Relaxed structures: Sn5SiGe6

Biaxial strain was applied to Sn5SiGe6 in the (11-20) plane. Positive strain is tensile. The atoms and the rest of the lattice relaxed, so that the only stress is the imposed one.

Sn5SiGe6 (P3m1), relaxed in MS2 (VASP):
{"group": "P3m1", "cell": {"a": 4.262, "c": 20.863}, "sites": [["Ge", "1a", 0, 0, 0.764], ["Ge", "1b", "1/3", "2/3", 0.0298], ["Ge", "1b", "1/3", "2/3", 0.4233], ["Ge", "1b", "1/3", "2/3", 0.5411], ["Ge", "1b", "1/3", "2/3", 0.9114], ["Ge", "1c", "2/3", "1/3", 0.1999], ["Si", "1a", 0, 0, 0.8791], ["Sn", "1a", 0, 0, 0.2439], ["Sn", "1a", 0, 0, 0.3793], ["Sn", "1c", "2/3", "1/3", 0.0733], ["Sn", "1c", "2/3", "1/3", 0.585], ["Sn", "1c", "2/3", "1/3", 0.7201]]}

Sn5SiGe6 (P3m1), relaxed in LDA (CP2K):
{"group": "P3m1", "cell": {"a": 4.198, "c": 20.486}, "sites": [["Ge", "1a", 0, 0, 0.7635], ["Ge", "1b", "1/3", "2/3", 0.0302], ["Ge", "1b", "1/3", "2/3", 0.423], ["Ge", "1b", "1/3", "2/3", 0.541], ["Ge", "1b", "1/3", "2/3", 0.9117], ["Ge", "1c", "2/3", "1/3", 0.2003], ["Si", "1a", 0, 0, 0.8792], ["Sn", "1a", 0, 0, 0.2441], ["Sn", "1a", 0, 0, 0.3793], ["Sn", "1c", "2/3", "1/3", 0.0735], ["Sn", "1c", "2/3", "1/3", 0.5847], ["Sn", "1c", "2/3", "1/3", 0.7197]]}

Sn5SiGe6 (P3m1), -1% biaxial strain in the (11-20) plane, relaxed in PBEsol (GPAW):
{"group": "Cm", "cell": {"a": 7.309, "b": 4.294, "c": 20.632, "beta": 90.0}, "sites": [["Ge", "2a", 0.1661, 0.5, 0.2002], ["Ge", "2a", 0.3324, 0, 0.5414], ["Ge", "2a", 0.3333, 0, 0.03], ["Ge", "2a", 0.3339, 0, 0.4229], ["Ge", "2a", 0.3342, 0, 0.9109], ["Ge", "2a", 0.4996, 0.5, 0.7636], ["Si", "2a", 0.4995, 0.5, 0.8797], ["Sn", "2a", 0.0015, 0, 0.2436], ["Sn", "2a", 0.1643, 0.5, 0.7205], ["Sn", "2a", 0.1678, 0.5, 0.5849], ["Sn", "2a", 0.1686, 0.5, 0.073], ["Sn", "2a", 0.4986, 0.5, 0.3793]]}

Sn5SiGe6 (P3m1), -1% biaxial strain in the (11-20) plane, relaxed in MS2 (VASP):
{"group": "Cm", "cell": {"a": 7.308, "b": 4.29, "c": 20.658, "beta": 90.0}, "sites": [["Ge", "2a", 0.0004, 0, 0.7637], ["Ge", "2a", 0.1655, 0.5, 0.2001], ["Ge", "2a", 0.3318, 0, 0.5413], ["Ge", "2a", 0.3328, 0, 0.03], ["Ge", "2a", 0.3341, 0, 0.9112], ["Ge", "2a", 0.3347, 0, 0.423], ["Si", "2a", 0.4998, 0.5, 0.8793], ["Sn", "2a", 0.001, 0, 0.2438], ["Sn", "2a", 0.1649, 0.5, 0.7203], ["Sn", "2a", 0.1675, 0.5, 0.5849], ["Sn", "2a", 0.1684, 0.5, 0.0731], ["Sn", "2a", 0.4991, 0.5, 0.3794]]}

Sn5SiGe6 (P3m1), -1% biaxial strain in the (11-20) plane, relaxed in LDA (CP2K):
{"group": "Cm", "cell": {"a": 7.199, "b": 4.223, "c": 20.278, "beta": 90.0}, "sites": [["Ge", "2a", 0.0004, 0, 0.7632], ["Ge", "2a", 0.1657, 0.5, 0.2005], ["Ge", "2a", 0.3321, 0, 0.5412], ["Ge", "2a", 0.3328, 0, 0.0304], ["Ge", "2a", 0.3341, 0, 0.9114], ["Ge", "2a", 0.3345, 0, 0.4228], ["Si", "2a", 0.4997, 0.5, 0.8795], ["Sn", "2a", 0.001, 0, 0.2439], ["Sn", "2a", 0.1651, 0.5, 0.7199], ["Sn", "2a", 0.1675, 0.5, 0.5845], ["Sn", "2a", 0.1681, 0.5, 0.0733], ["Sn", "2a", 0.499, 0.5, 0.3794]]}

Sn5SiGe6 (P3m1), -2% biaxial strain in the (11-20) plane, relaxed in PBEsol (GPAW):
{"group": "Cm", "cell": {"a": 7.235, "b": 4.323, "c": 20.423, "beta": 90.0}, "sites": [["Ge", "2a", 0.1655, 0.5, 0.2005], ["Ge", "2a", 0.3312, 0, 0.5417], ["Ge", "2a", 0.3331, 0, 0.0303], ["Ge", "2a", 0.335, 0, 0.4225], ["Ge", "2a", 0.3352, 0, 0.9106], ["Ge", "2a", 0.4991, 0.5, 0.7634], ["Si", "2a", 0.499, 0.5, 0.88], ["Sn", "2a", 0.0031, 0, 0.2433], ["Sn", "2a", 0.1617, 0.5, 0.7207], ["Sn", "2a", 0.1689, 0.5, 0.5846], ["Sn", "2a", 0.1706, 0.5, 0.0728], ["Sn", "2a", 0.4975, 0.5, 0.3796]]}

Sn5SiGe6 (P3m1), -2% biaxial strain in the (11-20) plane, relaxed in MS2 (VASP):
{"group": "Cm", "cell": {"a": 7.234, "b": 4.317, "c": 20.449, "beta": 90.0}, "sites": [["Ge", "2a", 0.0001, 0, 0.7636], ["Ge", "2a", 0.1648, 0.5, 0.2003], ["Ge", "2a", 0.3308, 0, 0.5414], ["Ge", "2a", 0.3327, 0, 0.0303], ["Ge", "2a", 0.3348, 0, 0.911], ["Ge", "2a", 0.3357, 0, 0.4227], ["Si", "2a", 0.4994, 0.5, 0.8798], ["Sn", "2a", 0.0023, 0, 0.2435], ["Sn", "2a", 0.1627, 0.5, 0.7205], ["Sn", "2a", 0.1684, 0.5, 0.5846], ["Sn", "2a", 0.1702, 0.5, 0.0729], ["Sn", "2a", 0.4981, 0.5, 0.3795]]}

Sn5SiGe6 (P3m1), -2% biaxial strain in the (11-20) plane, relaxed in LDA (CP2K):
{"group": "Cm", "cell": {"a": 7.127, "b": 4.249, "c": 20.073, "beta": 90.0}, "sites": [["Ge", "2a", 0.0003, 0, 0.763], ["Ge", "2a", 0.165, 0.5, 0.2007], ["Ge", "2a", 0.3312, 0, 0.5414], ["Ge", "2a", 0.3327, 0, 0.0306], ["Ge", "2a", 0.3349, 0, 0.9111], ["Ge", "2a", 0.3352, 0, 0.4225], ["Si", "2a", 0.4992, 0.5, 0.8798], ["Sn", "2a", 0.0021, 0, 0.2437], ["Sn", "2a", 0.1632, 0.5, 0.7201], ["Sn", "2a", 0.1684, 0.5, 0.5844], ["Sn", "2a", 0.1698, 0.5, 0.0731], ["Sn", "2a", 0.498, 0.5, 0.3795]]}

Sn5SiGe6 (P3m1), -3% biaxial strain in the (11-20) plane, relaxed in PBEsol (GPAW):
{"group": "Cm", "cell": {"a": 7.161, "b": 4.35, "c": 20.215, "beta": 90.0}, "sites": [["Ge", "2a", 0.1647, 0.5, 0.2006], ["Ge", "2a", 0.3301, 0, 0.542], ["Ge", "2a", 0.3336, 0, 0.0305], ["Ge", "2a", 0.3359, 0, 0.4222], ["Ge", "2a", 0.3361, 0, 0.9102], ["Ge", "2a", 0.4986, 0.5, 0.7633], ["Si", "2a", 0.498, 0.5, 0.8806], ["Sn", "2a", 0.0046, 0, 0.243], ["Sn", "2a", 0.1589, 0.5, 0.7209], ["Sn", "2a", 0.17, 0.5, 0.5844], ["Sn", "2a", 0.1734, 0.5, 0.0724], ["Sn", "2a", 0.4961, 0.5, 0.3798]]}

Sn5SiGe6 (P3m1), -3% biaxial strain in the (11-20) plane, relaxed in MS2 (VASP):
{"group": "Cm", "cell": {"a": 7.16, "b": 4.351, "c": 20.24, "beta": 90.0}, "sites": [["Ge", "2a", 0.1642, 0.5, 0.2006], ["Ge", "2a", 0.3304, 0, 0.5418], ["Ge", "2a", 0.3331, 0, 0.0306], ["Ge", "2a", 0.336, 0, 0.4224], ["Ge", "2a", 0.336, 0, 0.9105], ["Ge", "2a", 0.4988, 0.5, 0.7633], ["Si", "2a", 0.4988, 0.5, 0.8802], ["Sn", "2a", 0.0041, 0, 0.2432], ["Sn", "2a", 0.1591, 0.5, 0.7208], ["Sn", "2a", 0.1704, 0.5, 0.5844], ["Sn", "2a", 0.1729, 0.5, 0.0726], ["Sn", "2a", 0.4961, 0.5, 0.3797]]}

Sn5SiGe6 (P3m1), -3% biaxial strain in the (11-20) plane, relaxed in LDA (CP2K):
{"group": "Cm", "cell": {"a": 7.054, "b": 4.281, "c": 19.869, "beta": 90.0}, "sites": [["Ge", "2a", 0.1644, 0.5, 0.2008], ["Ge", "2a", 0.3304, 0, 0.5419], ["Ge", "2a", 0.3328, 0, 0.0307], ["Ge", "2a", 0.3358, 0, 0.4222], ["Ge", "2a", 0.3362, 0, 0.9104], ["Ge", "2a", 0.4998, 0.5, 0.7629], ["Si", "2a", 0.4981, 0.5, 0.8805], ["Sn", "2a", 0.0036, 0, 0.2432], ["Sn", "2a", 0.1606, 0.5, 0.7207], ["Sn", "2a", 0.1696, 0.5, 0.5844], ["Sn", "2a", 0.1721, 0.5, 0.0725], ["Sn", "2a", 0.4967, 0.5, 0.3797]]}

Sn5SiGe6 (P3m1), -3% biaxial strain in the (11-20) plane, other dimensions held, relaxed in PBEsol (GPAW):
{"group": "Cm", "cell": {"a": 7.161, "b": 4.262, "c": 20.215, "beta": 90.0}, "sites": [["Ge", "2a", 0.1653, 0.5, 0.2002], ["Ge", "2a", 0.3313, 0, 0.5418], ["Ge", "2a", 0.3337, 0, 0.03], ["Ge", "2a", 0.335, 0, 0.4226], ["Ge", "2a", 0.3353, 0, 0.9101], ["Ge", "2a", 0.4991, 0.5, 0.7638], ["Si", "2a", 0.4982, 0.5, 0.8807], ["Sn", "2a", 0.0028, 0, 0.2433], ["Sn", "2a", 0.1617, 0.5, 0.7208], ["Sn", "2a", 0.1689, 0.5, 0.5849], ["Sn", "2a", 0.1711, 0.5, 0.0725], ["Sn", "2a", 0.4976, 0.5, 0.3794]]}

Sn5SiGe6 (P3m1), -3% biaxial strain in the (11-20) plane, other dimensions held, relaxed in MS2 (VASP):
{"group": "Cm", "cell": {"a": 7.16, "b": 4.262, "c": 20.24, "beta": 90.0}, "sites": [["Ge", "2a", 0.165, 0.5, 0.2002], ["Ge", "2a", 0.3311, 0, 0.5415], ["Ge", "2a", 0.3331, 0, 0.0301], ["Ge", "2a", 0.335, 0, 0.9107], ["Ge", "2a", 0.3355, 0, 0.4227], ["Ge", "2a", 0.4994, 0.5, 0.7637], ["Si", "2a", 0.4994, 0.5, 0.8801], ["Sn", "2a", 0.0024, 0, 0.2436], ["Sn", "2a", 0.162, 0.5, 0.7204], ["Sn", "2a", 0.1686, 0.5, 0.5848], ["Sn", "2a", 0.1706, 0.5, 0.0729], ["Sn", "2a", 0.498, 0.5, 0.3793]]}

Sn5SiGe6 (P3m1), -3% biaxial strain in the (11-20) plane, other dimensions held, relaxed in LDA (CP2K):
{"group": "Cm", "cell": {"a": 7.054, "b": 4.199, "c": 19.869, "beta": 90.0}, "sites": [["Ge", "2a", 0.0001, 0, 0.7632], ["Ge", "2a", 0.1651, 0.5, 0.2006], ["Ge", "2a", 0.3311, 0, 0.5416], ["Ge", "2a", 0.3329, 0, 0.0304], ["Ge", "2a", 0.3352, 0, 0.4225], ["Ge", "2a", 0.3352, 0, 0.9107], ["Si", "2a", 0.4989, 0.5, 0.8802], ["Sn", "2a", 0.0022, 0, 0.2436], ["Sn", "2a", 0.1629, 0.5, 0.7203], ["Sn", "2a", 0.1683, 0.5, 0.5846], ["Sn", "2a", 0.1701, 0.5, 0.0729], ["Sn", "2a", 0.498, 0.5, 0.3794]]}
